Tetragonal Hf2AgCd from first principles

The starting structure is that of ZrCd (P4/nmm), with half of the Cd replaced by Ag and Zr replaced by Hf in one ordered arrangement.

PBE: plane-wave DFT (Quantum ESPRESSO), gave the structure
PET-OMAD-S: machine-learned potential, relaxed for itself
SCAN: meta-GGA DFT (VASP), relaxed for itself

Computing times, on virtual CPUs of a shared server
Method | k-points | One run
PBE (Quantum ESPRESSO) | 11×11×4 | 2.4 min on 1 CPU
SCAN (VASP) | 11×11×4 | not given
PET-OMAD-S | n/a | under 1 s on 1 CPU
One run is the wall time to compute the 4-atom cell from scratch, at fixed geometry with those k-points, plus any analysis of its bands, orbitals and charges, which differs between methods.

The density of states is a broadened average over interpolated bands, and can be 20% or more from the value at the Fermi level itself. The Fermi velocity is from interpolated bands, which at times puts it 10 to 20% too low.

The crystal is tetragonal, P4mm (No. 99), with a = 3.200 Å, c = 8.159 Å. Its sites are Ag 1a (0, 0, 0.377); Cd 1b (1/2, 1/2, 0.607); Hf 1a (0, 0, 0.881), 1b (1/2, 1/2, 0.135).

At 0 K, PBE finds no imaginary vibration at the zone centre.

Property | PBE | PET-OMAD-S | SCAN
Formation energy (eV/atom) | −0.121 | −0.128 | −0.139
Volume per atom (Å³) | 20.89 | 19.86 | 19.93
Bulk modulus (GPa) | n/a | 97 | n/a
Density of states at E_F (states/eV per atom) | 0.38 | n/a | 0.33
Shear modulus (GPa) | n/a | 43 | n/a
Debye temperature from elasticity (K) | n/a | 233 | n/a
Highest phonon at Γ (cm⁻¹) | 156 | 158 | n/a
Mean Fermi velocity (10⁵ m/s) | 5.3 | n/a | 5.8

It has no band gap in PBE.